Relaxed structures: BaCu2Sb2

In BaCu2Sb2, every Sb atom was replaced by P, As or Bi. Each began in the structure of BaCu2Sb2, and the atoms and the lattice relaxed within its symmetry.

BaCu2Sb2 (P4/nmm), relaxed in PBEsol (our DFT code):
{"group": "P4/nmm", "origin": 2, "cell": {"a": 4.629, "c": 10.586}, "sites": [["Ba", "2c", 0.25, 0.25, 0.7618], ["Cu", "2a", 0.25, 0.75, 0], ["Cu", "2c", 0.25, 0.25, 0.3716], ["Sb", "2b", 0.25, 0.75, 0.5], ["Sb", "2c", 0.25, 0.25, 0.1252]]}

BaCu2Sb2 (P4/nmm), relaxed in AM05 (VASP):
{"group": "P4/nmm", "origin": 2, "cell": {"a": 4.63, "c": 10.619}, "sites": [["Ba", "2c", 0.25, 0.25, 0.7622], ["Cu", "2a", 0.25, 0.75, 0], ["Cu", "2c", 0.25, 0.25, 0.3712], ["Sb", "2b", 0.25, 0.75, 0.5], ["Sb", "2c", 0.25, 0.25, 0.1251]]}

BaCu2Sb2 (P4/nmm), relaxed in OFR2 (VASP):
{"group": "P4/nmm", "origin": 2, "cell": {"a": 4.642, "c": 10.611}, "sites": [["Ba", "2c", 0.25, 0.25, 0.7615], ["Cu", "2a", 0.25, 0.75, 0], ["Cu", "2c", 0.25, 0.25, 0.3724], ["Sb", "2b", 0.25, 0.75, 0.5], ["Sb", "2c", 0.25, 0.25, 0.1255]]}

BaCu2Sb2 (P4/nmm), relaxed in HSE06 (our DFT code):
{"group": "P4/nmm", "origin": 2, "cell": {"a": 4.672, "c": 10.899}, "sites": [["Ba", "2c", 0.25, 0.25, 0.7629], ["Cu", "2a", 0.25, 0.75, 0], ["Cu", "2c", 0.25, 0.25, 0.3682], ["Sb", "2b", 0.25, 0.75, 0.5], ["Sb", "2c", 0.25, 0.25, 0.126]]}

BaCu2Sb2 (P4/nmm), relaxed in HISS (our DFT code):
{"group": "P4/nmm", "origin": 2, "cell": {"a": 4.66, "c": 10.909}, "sites": [["Ba", "2c", 0.25, 0.25, 0.7633], ["Cu", "2a", 0.25, 0.75, 0], ["Cu", "2c", 0.25, 0.25, 0.3673], ["Sb", "2b", 0.25, 0.75, 0.5], ["Sb", "2c", 0.25, 0.25, 0.1262]]}

BaCu2P2 (P4/nmm), relaxed in AM05 (VASP):
{"group": "P4/nmm", "origin": 2, "cell": {"a": 4.23, "c": 9.748}, "sites": [["Ba", "2c", 0.25, 0.25, 0.7517], ["Cu", "2a", 0.25, 0.75, 0], ["Cu", "2c", 0.25, 0.25, 0.3865], ["P", "2b", 0.25, 0.75, 0.5], ["P", "2c", 0.25, 0.25, 0.1258]]}

BaCu2P2 (P4/nmm), relaxed in OFR2 (VASP):
{"group": "P4/nmm", "origin": 2, "cell": {"a": 4.265, "c": 9.774}, "sites": [["Ba", "2c", 0.25, 0.25, 0.7518], ["Cu", "2a", 0.25, 0.75, 0], ["Cu", "2c", 0.25, 0.25, 0.3883], ["P", "2b", 0.25, 0.75, 0.5], ["P", "2c", 0.25, 0.25, 0.126]]}

BaCu2P2 (P4/nmm), relaxed in HSE06 (our DFT code):
{"group": "P4/nmm", "origin": 2, "cell": {"a": 4.277, "c": 9.969}, "sites": [["Ba", "2c", 0.25, 0.25, 0.7534], ["Cu", "2a", 0.25, 0.75, 0], ["Cu", "2c", 0.25, 0.25, 0.3853], ["P", "2b", 0.25, 0.75, 0.5], ["P", "2c", 0.25, 0.25, 0.1272]]}

BaCu2P2 (P4/nmm), relaxed in HISS (our DFT code):
{"group": "P4/nmm", "origin": 2, "cell": {"a": 4.265, "c": 9.97}, "sites": [["Ba", "2c", 0.25, 0.25, 0.7541], ["Cu", "2a", 0.25, 0.75, 0], ["Cu", "2c", 0.25, 0.25, 0.3841], ["P", "2b", 0.25, 0.75, 0.5], ["P", "2c", 0.25, 0.25, 0.1274]]}

BaCu2As2 (P4/nmm), relaxed in PBEsol (our DFT code):
{"group": "P4/nmm", "origin": 2, "cell": {"a": 4.378, "c": 9.99}, "sites": [["As", "2b", 0.25, 0.75, 0.5], ["As", "2c", 0.25, 0.25, 0.1266], ["Ba", "2c", 0.25, 0.25, 0.7549], ["Cu", "2a", 0.25, 0.75, 0], ["Cu", "2c", 0.25, 0.25, 0.3799]]}

BaCu2As2 (P4/nmm), relaxed in AM05 (VASP):
{"group": "P4/nmm", "origin": 2, "cell": {"a": 4.378, "c": 10.013}, "sites": [["As", "2b", 0.25, 0.75, 0.5], ["As", "2c", 0.25, 0.25, 0.1265], ["Ba", "2c", 0.25, 0.25, 0.7551], ["Cu", "2a", 0.25, 0.75, 0], ["Cu", "2c", 0.25, 0.25, 0.3796]]}

BaCu2As2 (P4/nmm), relaxed in OFR2 (VASP):
{"group": "P4/nmm", "origin": 2, "cell": {"a": 4.399, "c": 10.008}, "sites": [["As", "2b", 0.25, 0.75, 0.5], ["As", "2c", 0.25, 0.25, 0.1268], ["Ba", "2c", 0.25, 0.25, 0.7547], ["Cu", "2a", 0.25, 0.75, 0], ["Cu", "2c", 0.25, 0.25, 0.3813]]}

BaCu2As2 (P4/nmm), relaxed in HSE06 (our DFT code):
{"group": "P4/nmm", "origin": 2, "cell": {"a": 4.41, "c": 10.281}, "sites": [["As", "2b", 0.25, 0.75, 0.5], ["As", "2c", 0.25, 0.25, 0.1277], ["Ba", "2c", 0.25, 0.25, 0.7573], ["Cu", "2a", 0.25, 0.75, 0], ["Cu", "2c", 0.25, 0.25, 0.3768]]}

BaCu2As2 (P4/nmm), relaxed in HISS (our DFT code):
{"group": "P4/nmm", "origin": 2, "cell": {"a": 4.393, "c": 10.299}, "sites": [["As", "2b", 0.25, 0.75, 0.5], ["As", "2c", 0.25, 0.25, 0.1279], ["Ba", "2c", 0.25, 0.25, 0.7582], ["Cu", "2a", 0.25, 0.75, 0], ["Cu", "2c", 0.25, 0.25, 0.3751]]}

BaCu2Bi2 (P4/nmm), relaxed in AM05 (VASP):
{"group": "P4/nmm", "origin": 2, "cell": {"a": 4.773, "c": 10.892}, "sites": [["Ba", "2c", 0.25, 0.25, 0.766], ["Bi", "2b", 0.25, 0.75, 0.5], ["Bi", "2c", 0.25, 0.25, 0.1243], ["Cu", "2a", 0.25, 0.75, 0], ["Cu", "2c", 0.25, 0.25, 0.3692]]}

BaCu2Bi2 (P4/nmm), relaxed in OFR2 (VASP):
{"group": "P4/nmm", "origin": 2, "cell": {"a": 4.777, "c": 10.843}, "sites": [["Ba", "2c", 0.25, 0.25, 0.7653], ["Bi", "2b", 0.25, 0.75, 0.5], ["Bi", "2c", 0.25, 0.25, 0.1245], ["Cu", "2a", 0.25, 0.75, 0], ["Cu", "2c", 0.25, 0.25, 0.3708]]}

BaCu2Bi2 (P4/nmm), relaxed in r2SCAN (VASP):
{"group": "P4/nmm", "origin": 2, "cell": {"a": 4.826, "c": 11.002}, "sites": [["Ba", "2c", 0.25, 0.25, 0.7656], ["Bi", "2b", 0.25, 0.75, 0.5], ["Bi", "2c", 0.25, 0.25, 0.1247], ["Cu", "2a", 0.25, 0.75, 0], ["Cu", "2c", 0.25, 0.25, 0.3704]]}

BaCu2Bi2 (P4/nmm), relaxed in HSE06 (our DFT code):
{"group": "P4/nmm", "origin": 2, "cell": {"a": 4.8, "c": 11.216}, "sites": [["Ba", "2c", 0.25, 0.25, 0.7669], ["Bi", "2b", 0.25, 0.75, 0.5], ["Bi", "2c", 0.25, 0.25, 0.1252], ["Cu", "2a", 0.25, 0.75, 0], ["Cu", "2c", 0.25, 0.25, 0.3652]]}

BaCu2Bi2 (P4/nmm), relaxed in HISS (our DFT code):
{"group": "P4/nmm", "origin": 2, "cell": {"a": 4.783, "c": 11.234}, "sites": [["Ba", "2c", 0.25, 0.25, 0.7673], ["Bi", "2b", 0.25, 0.75, 0.5], ["Bi", "2c", 0.25, 0.25, 0.1255], ["Cu", "2a", 0.25, 0.75, 0], ["Cu", "2c", 0.25, 0.25, 0.3641]]}

BaCu2As2 (P4/nmm), held on the lattice of BaCu2Sb2, relaxed in PBEsol (our DFT code):
{"group": "P4/nmm", "origin": 2, "cell": {"a": 4.629, "c": 10.586}, "sites": [["As", "2b", 0.25, 0.75, 0.5], ["As", "2c", 0.25, 0.25, 0.1191], ["Ba", "2c", 0.25, 0.25, 0.7561], ["Cu", "2a", 0.25, 0.75, 0], ["Cu", "2c", 0.25, 0.25, 0.399]]}

BaCu2As2 (P4/nmm), held on the lattice of BaCu2Sb2, relaxed in AM05 (VASP):
{"group": "P4/nmm", "origin": 2, "cell": {"a": 4.63, "c": 10.619}, "sites": [["As", "2b", 0.25, 0.75, 0.5], ["As", "2c", 0.25, 0.25, 0.1185], ["Ba", "2c", 0.25, 0.25, 0.7565], ["Cu", "2a", 0.25, 0.75, 0], ["Cu", "2c", 0.25, 0.25, 0.4003]]}

BaCu2As2 (P4/nmm), held on the lattice of BaCu2Sb2, relaxed in OFR2 (VASP):
{"group": "P4/nmm", "origin": 2, "cell": {"a": 4.642, "c": 10.616}, "sites": [["As", "2b", 0.25, 0.75, 0.5], ["As", "2c", 0.25, 0.25, 0.1181], ["Ba", "2c", 0.25, 0.25, 0.7562], ["Cu", "2a", 0.25, 0.75, 0], ["Cu", "2c", 0.25, 0.25, 0.4035]]}

BaCu2As2 (P4/nmm), held on the lattice of BaCu2Sb2, relaxed in HSE06 (our DFT code):
{"group": "P4/nmm", "origin": 2, "cell": {"a": 4.673, "c": 10.898}, "sites": [["As", "2b", 0.25, 0.75, 0.5], ["As", "2c", 0.25, 0.25, 0.1204], ["Ba", "2c", 0.25, 0.25, 0.7603], ["Cu", "2a", 0.25, 0.75, 0], ["Cu", "2c", 0.25, 0.25, 0.3992]]}

BaCu2As2 (P4/nmm), held on the lattice of BaCu2Sb2, relaxed in HISS (our DFT code):
{"group": "P4/nmm", "origin": 2, "cell": {"a": 4.66, "c": 10.911}, "sites": [["As", "2b", 0.25, 0.75, 0.5], ["As", "2c", 0.25, 0.25, 0.1216], ["Ba", "2c", 0.25, 0.25, 0.7622], ["Cu", "2a", 0.25, 0.75, 0], ["Cu", "2c", 0.25, 0.25, 0.397]]}
